Crystal record: Ca5HfMn4O15 (R-3m)

The starting structure is that of Sr5ZrTi4O15 (R-3m), with Ti replaced by Mn, Sr replaced by Ca, and Zr replaced by Hf.

Method
VASP relaxed the atoms and the lattice in PBE+U, with PBE PAW potentials (O, Ca_pv, Mn_pv, Hf_pv), a 520 eV cutoff, Gaussian smearing of 0.05 eV, U = 3.9 eV on Mn d and 5×5×5 k-points along the computed cell's own vectors. r2SCAN was run once at that geometry, with no U, from the same starting spins. The spins are collinear and spin–orbit coupling is left out, so no moment has an orbital part. An atom's moment is the part within a sphere round it, so the atoms' moments needn't add up to the cell's. In a test, such moments on V to Ni lay typically 0.2 to 0.4 μB from measured ordered moments. In a test, a search of spin orders like the one below ended with antiparallel spins for three in four known antiferromagnets, and with parallel ones for seven in eight ferromagnets.

Computing times, on virtual CPUs of a shared Intel Xeon server
Method | k-points | Work | Runs | Total CPU time
PBE+U (VASP) | 5×5×5 | 1 cell of 25 atoms, relaxed | 6 | 3.9 h
r2SCAN (VASP) | 5×5×5 | 1 cell of 25 atoms, fixed geometry | 1 | 1.8 h
A total includes any relaxation, mostly from another method's geometry, and further runs for band edges, spin states, other properties or references, whose cells and meshes can differ.

A machine-learned potential finds that the relaxed structure, once disturbed, distorts and gains about 46 meV per atom or more. The PBE+U formation energy is against the pure elements, each relaxed by the same method but with no U on Mn. It includes the fitted corrections of Wang et al. (2021) that the Materials Project uses: −0.687 eV for each O and −1.668 eV for each Mn. In a test on known compounds, such values lay typically 0.05 eV per atom from measured enthalpies, and over 0.18 in one case of ten. It doesn't show whether the crystal is stable against other compounds.

Structure
The crystal is trigonal (R-3m). Its 25-atom cell in POSCAR format:
Ca5HfMn4O15
1.0
-2.7064 4.6877 0
2.7064 4.6877 0
-2.7064 -1.5626 -11.1887
O Ca Mn Hf
15 5 4 1
Direct
0.3966 0.7015 0.3049
0.6034 0.2985 0.6951
0 0.5 0.5
0.7916 0.9019 0.1103
0.2084 0.0981 0.8897
0.3966 0.2068 0.3049
0.6034 0.7932 0.6951
0 0 0.5
0.7916 0.4168 0.1103
0.2084 0.5832 0.8897
0.9019 0.7015 0.3049
0.0981 0.2985 0.6951
0.5 0.5 0.5
0.3065 0.9019 0.1103
0.6935 0.0981 0.8897
0.8958 0.2084 0.3127
0.1042 0.7916 0.6873
0.5 0 0.5
0.2908 0.4184 0.1275
0.7092 0.5816 0.8725
0.4018 0.1964 0.7946
0.8009 0.3983 0.5974
0.1991 0.6017 0.4026
0.5982 0.8036 0.2054
0 0 0

Spin moments in μB, in the same order of atoms:
PBE+U: −0.01 0.01 0.00 0.01 −0.01 −0.01 0.01 0.00 0.01 −0.01 −0.01 0.01 0.00 0.01 −0.01 0.00 0.00 0.00 0.00 0.00 2.93 −2.94 2.94 −2.93 0.00
r2SCAN: 0.00 0.00 0.00 −0.02 0.02 0.00 0.00 0.00 −0.02 0.02 0.00 0.00 0.00 −0.02 0.02 0.00 0.00 0.00 0.00 0.00 2.73 −2.72 2.72 −2.73 0.00

Results
Net spin moment of the 25-atom cell: PBE+U gives 0.00 μB, r2SCAN gives 0.00 μB
Formation energy: PBE+U gives −2.707 eV/atom
Volume: PBE+U gives 11.36 Å³ per atom

In PBE+U the state given has antiparallel spins that cancel, and a gap at the computed k-points. Its spins started with sizes of 5 μB on Mn. The crystal was first relaxed from a start with parallel spins, and two other patterns of signs were then tried at that geometry. The lower lay 51 meV per atom of Mn below the first state, so it was relaxed in its turn and is the one given. The first had parallel spins, with a net moment of 12.01 μB for this cell. An order that wasn't tried may lie lower. The relaxation kept the symmetry of the atoms and their starting spins. Any distortions of under 0.02 Å were then averaged out.